Crystal record: NbFeIrAl (F-43m)

The starting structure is a calculated one from the Open Quantum Materials Database.

r2SCAN: meta-GGA DFT (our DFT code), gave the structure
HSE06: hybrid DFT (our DFT code), at the r2SCAN geometry
PBEsol: plane-wave DFT (our DFT code), relaxed for itself
PET-OMat-S: machine-learned potential, relaxed for itself

Computing times, on virtual CPUs of a shared AMD EPYC server
Method | k-points | One run
r2SCAN (our DFT code) | 11×11×11 | 63 s on 1 CPU
r2SCAN (VASP) | 11×11×11 | not given
PBEsol (our DFT code) | 11×11×11 | 43 s on 1 CPU
r2SCAN+rVV10 (our DFT code) | 11×11×11 | 50 s on 1 CPU
HSE06 (our DFT code) | 10×10×10 | 3.1 min on 8 CPUs
HISS (our DFT code) | 10×10×10 | 2.1 min on 8 CPUs
PET-OMat-S | n/a | under 1 s on 1 CPU
PBEsol+DMFT (w2dynamics) | 10×10×10 | not given
One run is the wall time to compute the 4-atom cell from scratch, at fixed geometry with those k-points, plus any analysis of its bands, orbitals and charges, which differs between methods. DMFT's k-points and times are for primitive cells, which can have fewer atoms, and one run covers its bands and all the iterations of its loop.

r2SCAN tends to overstate a metal's moments. The Fermi velocity is from interpolated bands, which at times puts it 10 to 20% too low. HSE06 tends to make a metal's bands too wide and its moments too large, so a GGA is often nearer to measurement. The density of states is a broadened average over interpolated bands, and can be 20% or more from the value at the Fermi level itself. The spins were started parallel, and another order may lie lower. A review of the runs doubts the spin moment per atom, density of states and formation energy from HSE06 (our DFT code) and HISS (our DFT code), as the run may have ended in a false, metastable or unconverged electronic or spin state.

The crystal is cubic (F-43m). Its primitive cell in POSCAR format:
NbFeIrAl
1.0
0 3.0541 3.0541
3.0541 0 3.0541
3.0541 3.0541 0
Al Fe Nb Ir
1 1 1 1
Direct
0.5 0.5 0.5
0.75 0.75 0.75
0 0 0
0.25 0.25 0.25

At 0 K, PBEsol finds no imaginary vibration at the zone centre.

Property | Method and value
Formation energy (eV/atom) | r2SCAN gives −0.527, PBEsol gives −0.513, PET-OMat-S gives −0.511
Spin moment per atom (μB) | r2SCAN gives 0.25, HSE06 gives 0.67, PBEsol gives 0.23
Volume per atom (Å³) | r2SCAN gives 14.24, PBEsol gives 13.94, PET-OMat-S gives 14.47
Bulk modulus (GPa) | PBEsol gives 233, PET-OMat-S gives 219
Density of states at E_F (states/eV per atom) | r2SCAN gives 0.37, HSE06 gives 0.77, PBEsol gives 0.50
Shear modulus (GPa) | PBEsol gives 66, PET-OMat-S gives 38
Debye temperature from elasticity (K) | PBEsol gives 343, PET-OMat-S gives 264
Highest phonon at Γ (cm⁻¹) | PBEsol gives 308, PET-OMat-S gives 292
Mean Fermi velocity (10⁵ m/s) | r2SCAN gives 3.4, PBEsol gives 2.9

It has no band gap in r2SCAN. It has none in HSE06 or HISS either. Dynamical mean-field theory (PBEsol+DMFT in w2dynamics; U = 6.6 eV and J = 0.82 eV on Fe d; U = 3 eV and J = 0.48 eV on Nb d) describes the paramagnet at 600 K. Such results depend on U and J. The paramagnet is a metal whose quasiparticles are damped, so its mass enhancement is rough. It has a mass enhancement of 3.1 and unscreened d moments of up to 1.2 μB.